Crystal record: CaPtGe (P213)

The starting structure is a calculated one from the Alexandria database (agm002141431).

Structure relaxed by r2SCAN in the program VASP. Relaxed separately: PBEsol (GPAW) and the machine-learned potential PET-OMat-S.

Computing times, on virtual CPUs of a shared AMD EPYC server
Method | k-points | One run
r2SCAN (VASP) | 5×5×5 | not given
r2SCAN (GPAW) | 5×5×5 | 14 min on 8 CPUs
PBEsol (GPAW) | 5×5×5 | 4.2 min on 2 CPUs
MS-PBEl (VASP) | 5×5×5 | not given
PET-OMat-S | n/a | under 1 s on 1 CPU
One run is the wall time to compute the 12-atom cell from scratch, at fixed geometry with those k-points, plus any analysis of its bands, orbitals and charges, which differs between methods.

The density of states is a broadened average over interpolated bands, and can be 20% or more from the value at the Fermi level itself.

Cubic, P213 (No. 198), with a = 6.461 Å
Ca 4a (0.124, 0.124, 0.124)
Ge 4a (0.426, 0.426, 0.426)
Pt 4a (0.178, 0.322, 0.678)

Property | Method and value
Formation energy (eV/atom) | r2SCAN gives −0.950, PBEsol gives −0.834, PET-OMat-S gives −0.823
Volume per atom (Å³) | r2SCAN gives 22.48, PBEsol gives 22.17, PET-OMat-S gives 23.11
Bulk modulus (GPa) | PET-OMat-S gives 68
Density of states within 0.4 eV of E_F (states/eV per atom) | r2SCAN gives 0.27, PBEsol gives 0.32

It has no band gap in r2SCAN, and the states at the Fermi level are mainly Pt d, Ge p and Pt p.

At 0 K, PET-OMat-S finds no imaginary vibration at the zone centre.